Relaxed structures: Ge5SiN8

In Ge5SiN8, every Si atom was replaced by Sn or Hf. Each began in the structure of Ge5SiN8, and the atoms and the lattice relaxed within its symmetry.

Ge5SnN8 (Pm), relaxed in PBE (GPAW):
{"group": "Pm", "cell": {"a": 8.215, "b": 3.176, "c": 8.298, "beta": 119.27}, "sites": [["Ge", "1a", 0.7672, 0, 0.5948], ["Ge", "1a", 0.8366, 0, 0.2359], ["Ge", "1b", 0.1631, 0.5, 0.7532], ["Ge", "1b", 0.2387, 0.5, 0.4177], ["Ge", "1b", 0.5956, 0.5, 0.8314], ["N", "1a", 0.0243, 0, 0.6801], ["N", "1a", 0.3122, 0, 0.3549], ["N", "1a", 0.6654, 0, 0.9761], ["N", "1a", 0.6807, 0, 0.3405], ["N", "1b", 0.296, 0.5, 0.0058], ["N", "1b", 0.3373, 0.5, 0.6725], ["N", "1b", 0.7042, 0.5, 0.6758], ["N", "1b", 0.9762, 0.5, 0.2957], ["Sn", "1a", 0.4025, 0, 0.1654]]}

Ge5HfN8 (Pm), relaxed in PBE (GPAW):
{"group": "Pm", "cell": {"a": 8.205, "b": 3.176, "c": 8.258, "beta": 117.87}, "sites": [["Ge", "1a", 0.237, 0, 0.8379], ["Ge", "1a", 0.6017, 0, 0.7725], ["Ge", "1b", 0.4115, 0.5, 0.2343], ["Ge", "1b", 0.7544, 0.5, 0.1628], ["Ge", "1b", 0.8315, 0.5, 0.5865], ["Hf", "1a", 0.1642, 0, 0.4139], ["N", "1a", 0.3398, 0, 0.3016], ["N", "1a", 0.3485, 0, 0.6877], ["N", "1a", 0.6893, 0, 0.0261], ["N", "1a", 0.9801, 0, 0.6498], ["N", "1b", 0.0036, 0.5, 0.3124], ["N", "1b", 0.2888, 0.5, 0.9755], ["N", "1b", 0.6677, 0.5, 0.3339], ["N", "1b", 0.6818, 0.5, 0.7052]]}
